Crystal record: LiCr3Co2O8 (R3m)

The starting structure is that of LiCr3Fe2O8 (R3m), with Fe replaced by Co.

VASP relaxed the atoms and the lattice in PBE+U, with PBE PAW potentials (Li_sv, O, Cr_pv, Co), a 520 eV cutoff, Gaussian smearing of 0.05 eV, U = 3.7 eV on Cr d, U = 3.32 eV on Co d and 5×5×5 k-points along the computed cell's own vectors. r2SCAN was run once at that geometry, with no U, from the same starting spins. Its potential for Cr has the 3p shell in the core. The spins are collinear and spin–orbit coupling is left out, so no moment has an orbital part. An atom's moment is the part within a sphere round it, so the atoms' moments needn't add up to the cell's. In a test, such moments on V to Ni lay typically 0.2 to 0.4 μB from measured ordered moments. In a test, a search of spin orders like the one below ended with antiparallel spins for three in four known antiferromagnets, and with parallel ones for seven in eight ferromagnets.

Computing times, on virtual CPUs of a shared Intel Xeon server
Method | k-points | Work | Runs | Total CPU time
PBE+U (VASP) | 5×5×5 | 1 cell of 14 atoms, relaxed | 20 | 4.6 h
r2SCAN (VASP) | 5×5×5 | 1 cell of 14 atoms, fixed geometry | 1 | 15 min
A total includes any relaxation, mostly from another method's geometry, and further runs for band edges, spin states, other properties or references, whose cells and meshes can differ.

In a metal, r2SCAN tends to overstate moments. The PBE+U formation energy is against the pure elements, each relaxed by the same method but with no U on Cr or Co. It includes the fitted corrections of Wang et al. (2021) that the Materials Project uses: −0.687 eV for each O, −1.999 eV for each Cr and −1.638 eV for each Co. In a test on known compounds, such values lay typically 0.05 eV per atom from measured enthalpies, and over 0.18 in one case of ten. It doesn't show whether the crystal is stable against other compounds.

The crystal is trigonal (R3m). Its 14-atom cell in extended XYZ format, in Å:
14
Lattice="2.9606 1.7093 4.7365 -2.9606 1.7093 4.7365 0 -3.4186 4.7365" pbc="T T T"
Li 0 0 3.568
O -1.316 0.76 7.678
O 1.316 0.76 7.678
O 0 -1.519 7.678
O 0 0 5.488
O 0 0 12.286
O 0 1.56 10.08
O 1.351 -0.78 10.08
O -1.351 -0.78 10.08
Cr 0 1.685 6.515
Cr 1.46 -0.843 6.515
Cr -1.46 -0.843 6.515
Co 0 0 0.001
Co 0 0 8.857

Spin moments in μB, in the same order of atoms:
PBE+U: 0.00 −0.09 −0.09 −0.09 −0.09 −0.14 −0.12 −0.12 −0.12 2.85 2.85 2.85 −2.78 0.02
r2SCAN: 0.00 −0.04 −0.04 −0.04 −0.03 −0.12 −0.12 −0.12 −0.12 2.74 2.74 2.74 −2.75 0.05

Net spin moment of the 14-atom cell: PBE+U gives 5.00 μB, r2SCAN gives 5.00 μB
Formation energy: PBE+U gives −1.996 eV/atom
Volume: PBE+U gives 10.27 Å³ per atom

In PBE+U the state given has antiparallel spins that don't cancel, and no gap or one of under 0.1 eV. Its spins started with sizes of 4 μB on Cr and 0.6 μB on some of the Co. The crystal was first relaxed from a start with parallel spins, and two other patterns of signs were then tried at that geometry. The lower lay 4 meV per atom of Co or Cr below the first state, so it was relaxed in its turn and is the one given. The first had parallel spins, with a net moment of 11.00 μB for this cell. So small a difference leaves the true order open. The relaxation kept the symmetry of the atoms and their starting spins. Any distortions of under 0.02 Å were then averaged out.